Relaxed structures: H

A uniaxial stress strained pure H along [001]. Positive strain is tensile. The atoms and the rest of the lattice relaxed, so that the only stress is the imposed one.

H (I4/mmm), relaxed in r2SCAN+D3(BJ) (GPAW) (doubtful: it relaxed to a cell whose proportions differ from the given one's by over 8%):
{"group": "I4/mmm", "cell": {"a": 3.268, "c": 3.207}, "sites": [["H", "4e", 0, 0, 0.1159]]}

H (I4/mmm), +2.4% uniaxial strain along [001], relaxed in rev-vdW-DF2 (Quantum ESPRESSO) (doubtful):
{"group": "I4/mmm", "cell": {"a": 3.526, "c": 4.603}, "sites": [["H", "4e", 0, 0, 0.0828]]}

H (I4/mmm), +2.4% uniaxial strain along [001], relaxed in r2SCAN+D3(BJ) (GPAW) (doubtful: it relaxed to a cell whose proportions differ from the given one's by over 8%):
{"group": "I4/mmm", "cell": {"a": 3.23, "c": 3.286}, "sites": [["H", "4e", 0, 0, 0.1132]]}
